Relaxed structures: Nb3Ir4Zn

In Nb3Ir4Zn, one Zn atom in 4 was replaced by Ga or In. All runs used one cell of 32 atoms, in which the atoms and the lattice relaxed.

Ga substituting for Zn in Nb3Ir4Zn (P4/mmm), 1 in 4, relaxed in r2SCAN:
{"group": "I4/mmm", "cell": {"a": 5.767, "c": 29.469}, "sites": [["Ga", "2a", 0, 0, 0], ["Ir", "16m", 0.2496, 0.2496, 0.0566], ["Ir", "16m", 0.2499, 0.2499, 0.3149], ["Nb", "4d", 0, 0.5, 0.25], ["Nb", "4e", 0, 0, 0.1197], ["Nb", "4e", 0, 0, 0.25], ["Nb", "4e", 0, 0, 0.3802], ["Nb", "8g", 0, 0.5, 0.1192], ["Zn", "2b", 0, 0, 0.5], ["Zn", "4c", 0, 0.5, 0]]}

Ga substituting for Zn in Nb3Ir4Zn (P4/mmm), 1 in 4, relaxed in PBEsol:
{"group": "I4/mmm", "cell": {"a": 5.721, "c": 29.468}, "sites": [["Ga", "2a", 0, 0, 0], ["Ir", "16m", 0.2499, 0.2499, 0.057], ["Ir", "16m", 0.25, 0.25, 0.3147], ["Nb", "4d", 0, 0.5, 0.25], ["Nb", "4e", 0, 0, 0.12], ["Nb", "4e", 0, 0, 0.2501], ["Nb", "4e", 0, 0, 0.3798], ["Nb", "8g", 0, 0.5, 0.1196], ["Zn", "2b", 0, 0, 0.5], ["Zn", "4c", 0, 0.5, 0]]}

In substituting for Zn in Nb3Ir4Zn (P4/mmm), 1 in 4, relaxed in r2SCAN:
{"group": "I4/mmm", "cell": {"a": 5.774, "c": 29.809}, "sites": [["In", "2a", 0, 0, 0], ["Ir", "16m", 0.245, 0.245, 0.4406], ["Ir", "16m", 0.2485, 0.2485, 0.186], ["Nb", "4d", 0, 0.5, 0.25], ["Nb", "4e", 0, 0, 0.1197], ["Nb", "4e", 0, 0, 0.2507], ["Nb", "4e", 0, 0, 0.3772], ["Nb", "8g", 0, 0.5, 0.1209], ["Zn", "2b", 0, 0, 0.5], ["Zn", "4c", 0, 0.5, 0]]}

In substituting for Zn in Nb3Ir4Zn (P4/mmm), 1 in 4, relaxed in PBEsol:
{"group": "I4/mmm", "cell": {"a": 5.725, "c": 29.826}, "sites": [["In", "2a", 0, 0, 0], ["Ir", "16m", 0.2451, 0.2451, 0.4402], ["Ir", "16m", 0.2485, 0.2485, 0.1861], ["Nb", "4d", 0, 0.5, 0.25], ["Nb", "4e", 0, 0, 0.1202], ["Nb", "4e", 0, 0, 0.2507], ["Nb", "4e", 0, 0, 0.3769], ["Nb", "8g", 0, 0.5, 0.1214], ["Zn", "2b", 0, 0, 0.5], ["Zn", "4c", 0, 0.5, 0]]}
